Relaxed structures: PbSnI6

Sheets with different numbers of (0001) layers were taken from layered PbSnI6, stacked as in the bulk. Indices refer to the conventional cell of the ordered crystal (R3). Each sheet stands free in vacuum, and its atoms and in-plane lattice relaxed.

A sheet of PbSnI6 (R3), 1 layer, relaxed in PBE+D3(BJ) (GPAW):
8
Lattice="7.5439 0 0 -3.7719 6.5332 0 0 0 16.4686" pbc="T T F"
I 1.044 2.274 6.476
I -2.325 4.492 6.476
I 1.281 6.301 6.476
Pb 3.772 2.178 8.177
Sn 0 4.355 8.214
I -1.109 2.308 9.956
I 2.328 4.419 9.956
I -1.219 6.34 9.956

A sheet of PbSnI6 (R3), 2 layers, relaxed in PBE+D3(BJ) (GPAW):
16
Lattice="7.5618 0 0 -3.7809 6.5487 0 0 0 23.0655" pbc="T T F"
I 0.997 2.247 6.485
I -2.334 4.562 6.485
I 1.337 6.289 6.485
Pb 3.781 2.183 8.121
Sn 0 4.366 8.202
I -1.178 2.365 9.968
I 2.322 4.346 9.968
I -1.144 6.386 9.968
I 5.242 0.281 13.107
I 1.403 1.868 13.107
I 4.697 4.4 13.107
Pb 0 4.366 14.618
Sn 0 0 14.834
I -1.077 2.08 16.565
I 2.518 4.576 16.565
I -1.441 6.442 16.565
